Relaxed structures: BeS

In BeS, a fraction x of the Be atoms was replaced by Hg. Every composition used one cell of 8 atoms with 4 of these sites, and the atoms and the lattice relaxed.

Be3HgS4 (P-43m), relaxed in vdW-DF3-opt2 (Quantum ESPRESSO):
{"group": "P-43m", "cell": {"a": 5.138}, "sites": [["Be", "3c", 0, 0.5, 0.5], ["Hg", "1a", 0, 0, 0], ["S", "4e", 0.2767, 0.2767, 0.2767]]}

BeHgS2 (P-4m2), relaxed in r2SCAN (VASP):
{"group": "P-4m2", "cell": {"a": 3.711, "c": 5.68}, "sites": [["Be", "1c", 0.5, 0.5, 0.5], ["Hg", "1a", 0, 0, 0], ["S", "2g", 0, 0.5, 0.6937]]}

BeHgS2 (P-4m2), relaxed in vdW-DF3-opt2 (Quantum ESPRESSO):
{"group": "P-4m2", "cell": {"a": 3.694, "c": 5.707}, "sites": [["Be", "1c", 0.5, 0.5, 0.5], ["Hg", "1a", 0, 0, 0], ["S", "2g", 0, 0.5, 0.6918]]}

BeHg3S4 (P-43m), relaxed in vdW-DF3-opt2 (Quantum ESPRESSO):
{"group": "P-43m", "cell": {"a": 5.655}, "sites": [["Be", "1a", 0, 0, 0], ["Hg", "3c", 0, 0.5, 0.5], ["S", "4e", 0.2177, 0.2177, 0.2177]]}

HgS (F-43m), relaxed in vdW-DF3-opt2 (Quantum ESPRESSO):
{"group": "F-43m", "cell": {"a": 5.948}, "sites": [["Hg", "4a", 0, 0, 0], ["S", "4c", 0.25, 0.25, 0.25]]}
